Computed properties of AgBa2ReO6 (Fm-3m)

AgBa2ReO6 was built from LiBa2ReO6 (Fm-3m) by replacing Li by Ag.

Method
We optimised the atoms and lattice with plane-wave HSE06 in VASP, keeping the symmetry. We then ran RPA@r2SCAN (VASP) on the result. For comparison we relaxed it with r2SCAN (VASP).

Computing times, on virtual CPUs of a shared AMD EPYC server
Method | k-points | One run
HSE06 (VASP) | 3×3×3 | 5.4 min on 12 CPUs
r2SCAN (VASP) | 6×6×6 | 5.5 min on 1 CPU
SCAN (VASP) | 6×6×6 | 3.7 min on 2 CPUs
DSH (VASP) | 3×3×3 | 5.9 min on 8 CPUs
RPA@r2SCAN (VASP) | n/a | 2.4 h on 16 CPUs
One run is the wall time to compute the 10-atom cell from scratch, at fixed geometry with those k-points, plus any analysis of its bands, orbitals and charges, which differs between methods. One run of DSH (VASP) leaves out the run for its permittivity. Semilocal runs correct the energies, forces and stresses of HSE06 (VASP) for a coarse k-mesh, and a single run's time leaves them out. The RPA's time for a cell covers about twenty starts of its program, on the primitive cell and several k-meshes, which count as one run.

A machine-learned potential finds that this structure, once disturbed, distorts and gains at least 23 meV per atom. Spin-orbit coupling is left out of the properties listed below, though the crystal holds Re. The RPA's numerical error is about 5 meV per atom in a crystal with a clear gap and 15 in one without, or at times three times that, so it doesn't resolve smaller differences. The HSE06 k-mesh is coarse, which can put its gap about 0.05 eV off.

Structure
{"space_group": "Fm-3m (No. 225)", "abc_angstrom": [8.456, 8.456, 8.456], "angles": [90, 90, 90], "sites": [["Ag", "4a", 0, 0, 0], ["O", "24e", 0, 0, 0.2787], ["Ba", "8c", 0.25, 0.25, 0.25], ["Re", "4b", 0, 0, 0.5]]}

Properties
Method | Band gap (eV) | Formation energy (eV/atom) | Volume per atom (Å³) | Harmonic-mean electron mass (m_e)
HSE06 | 2.13 | −1.942 | 15.11 | n/a
r2SCAN | 0.98 | −2.173 | 15.08 | 3.802
RPA@r2SCAN | n/a | −2.122 | n/a | n/a

In HSE06 the gap is indirect. In Quantum ESPRESSO, PBEsol gives a band gap of 0.82 eV (while in VASP it gives 0.64 eV) and a harmonic-mean electron mass of 3.851 m_e (while in VASP it gives 4.544 m_e). The hybrid DSH in the program VASP disagrees on the band gap, giving 2.95 eV.

Stability
At 0 K, PBEsol in the program VASP finds it unstable, with imaginary vibration at the zone centre (down to 186i cm⁻¹).